Relaxed structures: CsK2Sb

In CsK2Sb, every Sb atom was replaced by P or Bi. Each began in the structure of CsK2Sb, and the atoms and the lattice relaxed within its symmetry.

CsK2Sb (Fm-3m), relaxed in WC (Quantum ESPRESSO):
{"group": "Fm-3m", "cell": {"a": 8.555}, "sites": [["Cs", "4b", 0, 0, 0.5], ["K", "8c", 0.25, 0.25, 0.25], ["Sb", "4a", 0, 0, 0]]}

CsK2Sb (Fm-3m), relaxed in MS2 (GPAW):
{"group": "Fm-3m", "cell": {"a": 8.632}, "sites": [["Cs", "4b", 0, 0, 0.5], ["K", "8c", 0.25, 0.25, 0.25], ["Sb", "4a", 0, 0, 0]]}

CsK2Sb (Fm-3m), relaxed in AM05 (SIESTA):
{"group": "Fm-3m", "cell": {"a": 8.636}, "sites": [["Cs", "4b", 0, 0, 0.5], ["K", "8c", 0.25, 0.25, 0.25], ["Sb", "4a", 0, 0, 0]]}

CsK2P (Fm-3m), unstable to distortion according to a learned potential, relaxed in PBEsol (VASP):
{"group": "Fm-3m", "cell": {"a": 8.049}, "sites": [["Cs", "4b", 0, 0, 0.5], ["K", "8c", 0.25, 0.25, 0.25], ["P", "4a", 0, 0, 0]]}

CsK2P (Fm-3m), unstable to distortion according to a learned potential, relaxed in WC (Quantum ESPRESSO):
{"group": "Fm-3m", "cell": {"a": 8.051}, "sites": [["Cs", "4b", 0, 0, 0.5], ["K", "8c", 0.25, 0.25, 0.25], ["P", "4a", 0, 0, 0]]}

CsK2P (Fm-3m), unstable to distortion according to a learned potential, relaxed in MS2 (GPAW):
{"group": "Fm-3m", "cell": {"a": 8.112}, "sites": [["Cs", "4b", 0, 0, 0.5], ["K", "8c", 0.25, 0.25, 0.25], ["P", "4a", 0, 0, 0]]}

CsK2P (Fm-3m), unstable to distortion according to a learned potential, relaxed in AM05 (SIESTA):
{"group": "Fm-3m", "cell": {"a": 8.127}, "sites": [["Cs", "4b", 0, 0, 0.5], ["K", "8c", 0.25, 0.25, 0.25], ["P", "4a", 0, 0, 0]]}

CsK2Bi (Fm-3m), relaxed in WC (Quantum ESPRESSO):
{"group": "Fm-3m", "cell": {"a": 8.711}, "sites": [["Bi", "4a", 0, 0, 0], ["Cs", "4b", 0, 0, 0.5], ["K", "8c", 0.25, 0.25, 0.25]]}

CsK2Bi (Fm-3m), relaxed in MS2 (GPAW):
{"group": "Fm-3m", "cell": {"a": 8.803}, "sites": [["Bi", "4a", 0, 0, 0], ["Cs", "4b", 0, 0, 0.5], ["K", "8c", 0.25, 0.25, 0.25]]}

CsK2Bi (Fm-3m), relaxed in AM05 (SIESTA):
{"group": "Fm-3m", "cell": {"a": 8.785}, "sites": [["Bi", "4a", 0, 0, 0], ["Cs", "4b", 0, 0, 0.5], ["K", "8c", 0.25, 0.25, 0.25]]}

CsK2Bi (Fm-3m), held on the lattice of CsK2Sb, relaxed in r2SCAN (VASP):
{"group": "Fm-3m", "cell": {"a": 8.647}, "sites": [["Bi", "4a", 0, 0, 0], ["Cs", "4b", 0, 0, 0.5], ["K", "8c", 0.25, 0.25, 0.25]]}

CsK2Bi (Fm-3m), held on the lattice of CsK2Sb, relaxed in PBEsol (VASP):
{"group": "Fm-3m", "cell": {"a": 8.554}, "sites": [["Bi", "4a", 0, 0, 0], ["Cs", "4b", 0, 0, 0.5], ["K", "8c", 0.25, 0.25, 0.25]]}

CsK2Bi (Fm-3m), held on the lattice of CsK2Sb, relaxed in WC (Quantum ESPRESSO):
{"group": "Fm-3m", "cell": {"a": 8.555}, "sites": [["Bi", "4a", 0, 0, 0], ["Cs", "4b", 0, 0, 0.5], ["K", "8c", 0.25, 0.25, 0.25]]}

CsK2Bi (Fm-3m), held on the lattice of CsK2Sb, relaxed in MS2 (GPAW):
{"group": "Fm-3m", "cell": {"a": 8.632}, "sites": [["Bi", "4a", 0, 0, 0], ["Cs", "4b", 0, 0, 0.5], ["K", "8c", 0.25, 0.25, 0.25]]}

CsK2Bi (Fm-3m), held on the lattice of CsK2Sb, relaxed in AM05 (SIESTA):
{"group": "Fm-3m", "cell": {"a": 8.635}, "sites": [["Bi", "4a", 0, 0, 0], ["Cs", "4b", 0, 0, 0.5], ["K", "8c", 0.25, 0.25, 0.25]]}
